Relaxed structures: LaYGa2O6

A uniaxial stress strained LaYGa2O6 along [0001]. Positive strain is tensile. The atoms and the rest of the lattice relaxed, so that the only stress is the imposed one.

LaYGa2O6 (R32), -1% uniaxial strain along [0001], relaxed in PBEsol (VASP):
{"group": "R32", "cell": {"a": 5.49, "c": 12.96}, "sites": [["Ga", "6c", 0, 0, 0.2502], ["La", "3b", 0, 0, 0.5], ["O", "9d", 0, 0.4071, 0], ["O", "9e", 0, 0.5712, 0.5], ["Y", "3a", 0, 0, 0]]}

LaYGa2O6 (R32), +1% uniaxial strain along [0001], relaxed in PBEsol (VASP):
{"group": "R32", "cell": {"a": 5.466, "c": 13.222}, "sites": [["Ga", "6c", 0, 0, 0.2502], ["La", "3b", 0, 0, 0.5], ["O", "9d", 0, 0.4078, 0], ["O", "9e", 0, 0.5696, 0.5], ["Y", "3a", 0, 0, 0]]}

LaYGa2O6 (R32), +2% uniaxial strain along [0001], relaxed in PBEsol (VASP):
{"group": "R32", "cell": {"a": 5.454, "c": 13.353}, "sites": [["Ga", "6c", 0, 0, 0.2502], ["La", "3b", 0, 0, 0.5], ["O", "9d", 0, 0.4081, 0], ["O", "9e", 0, 0.5688, 0.5], ["Y", "3a", 0, 0, 0]]}

LaYGa2O6 (R32), +2% uniaxial strain along [0001], other dimensions held, relaxed in PBEsol (VASP):
{"group": "R32", "cell": {"a": 5.478, "c": 13.353}, "sites": [["Ga", "6c", 0, 0, 0.2502], ["La", "3b", 0, 0, 0.5], ["O", "9d", 0, 0.4073, 0], ["O", "9e", 0, 0.5699, 0.5], ["Y", "3a", 0, 0, 0]]}
